Crystal record: Al5Ga3PAs7 (Cm)

This crystal was derived from Ga8PAs7 (Cm; itself made from GaAs by substitution) by replacing 62.5% of the Ga by Al in an ordered pattern.

We optimised the atoms and lattice with plane-wave PBE in VASP, keeping the symmetry. We then ran the hybrid HSE06@PBE (GPAW) on the result.

Computing times, on virtual CPUs of a shared server
Method | k-points | One run
PBE (VASP) | 7×7×2 | not given
r2SCAN (GPAW) | 7×7×2 | 3.9 min on 8 CPUs
HSE06@PBE (GPAW) | 4×4×1 | 3.1 min on 4 CPUs
One run is the wall time to compute the 16-atom cell from scratch, at fixed geometry with those k-points, plus any analysis of its bands, orbitals and charges, which differs between methods.

The formation energy's elemental references include orthorhombic P.

data_Al5Ga3PAs7
_symmetry_space_group_name_H-M 'Cm'
_symmetry_Int_Tables_number 8
_cell_length_a 13.385
_cell_length_b 4.039
_cell_length_c 13.981
_cell_angle_alpha 90
_cell_angle_beta 100.05
_cell_angle_gamma 90
loop_
_atom_site_label
_atom_site_fract_x
_atom_site_fract_y
_atom_site_fract_z
P1 0.5622 0 0.5941
Al1 0.0006 0 0.9987
Al2 0.5 0 0.7447
Ga1 0.0025 0 0.5055
Al3 0.2518 0 0.3765
Al4 0.5013 0 0.2518
Ga2 0.7505 0 0.125
Ga3 0.2495 0 0.8736
Al5 0.7441 0 0.6243
As1 0.311 0 0.716
As2 0.8132 0 0.4709
As3 0.3137 0 0.2199
As4 0.5621 0 0.0938
As5 0.8128 0 0.9681
As6 0.0608 0 0.8404
As7 0.0638 0 0.3467

Property | Method and value
Band gap (eV) | PBE gives 1.22, HSE06@PBE gives 1.98
Formation energy (eV/atom) | PBE gives −0.444
Volume per atom (Å³) | PBE gives 23.25

In PBE the gap is direct; the valence edge is mainly As p; the conduction edge is mainly As s and Ga s. r2SCAN in the program GPAW disagrees on the formation energy, giving −0.575 eV/atom.

At 0 K, the machine-learned potential MACE-MPA-0 finds no imaginary vibration in a supercell of 64 atoms. Its PBE energy of mixing from Ga8PAs7 and Al8PAs7 in the Cm structure is +4 meV/atom.